Computed properties of Ti2SiGe (P21/c)

Ti2SiGe was derived from TiSi (Pnma) by making a 2 + 2 superlattice of Si and Ge (010) planes.

r2SCAN: meta-GGA DFT (VASP), gave the structure
MACE-MPA-0: machine-learned potential, relaxed for itself

Computing times, on virtual CPUs of a shared Intel Xeon server
Method | k-points | One run
r2SCAN (VASP) | 6×5×4 | not given
r2SCAN (GPAW) | 6×5×4 | 6.8 min on 8 CPUs
MACE-MPA-0 | n/a | under 1 s on 1 CPU
PBEsol+DMFT (w2dynamics) | 8×6×6 | not given
One run is the wall time to compute the 16-atom cell from scratch, at fixed geometry with those k-points, plus any analysis of its bands, orbitals and charges, which differs between methods. DMFT's k-points and times are for primitive cells, which can have fewer atoms, and one run covers its bands and all the iterations of its loop.

The density of states is a broadened average over interpolated bands, and can be 20% or more from the value at the Fermi level itself.

The crystal is monoclinic (P21/c). Its primitive cell in POSCAR format:
Ti2SiGe
1.0
5.0517 0 0
0 6.5954 0.0023
0 0.0026 7.3705
Ge Si Ti
4 4 8
Direct
0.3424 0.9512 0.1226
0.6576 0.0488 0.3774
0.8424 0.5488 0.3774
0.1576 0.4512 0.1226
0.3542 0.9552 0.6274
0.6458 0.0448 0.8726
0.8542 0.5448 0.8726
0.1458 0.4552 0.6274
0.8643 0.8218 0.1189
0.8745 0.8255 0.6307
0.1357 0.1782 0.3811
0.1255 0.1745 0.8693
0.3643 0.6782 0.3811
0.3745 0.6745 0.8693
0.6357 0.3218 0.1189
0.6255 0.3255 0.6307

Method | Formation energy (eV/atom) | Volume per atom (Å³) | Bulk modulus (GPa) | Density of states within 0.4 eV of E_F (states/eV per atom)
r2SCAN | −0.711 | 15.35 | n/a | 0.39
MACE-MPA-0 | −0.669 | 15.37 | 145 | n/a

It has no band gap in r2SCAN, and the states at the Fermi level are mainly Ti d. Dynamical mean-field theory (PBEsol+DMFT in w2dynamics; U = 3.7 eV and J = 0.57 eV on Ti d) describes the paramagnet at 600 K. Such results depend on U and J. The paramagnet is a Fermi liquid. It has a mass enhancement of 1.1 and no large unscreened d moment.

At 0 K, MACE-MPA-0 finds no imaginary vibration in a supercell of 64 atoms.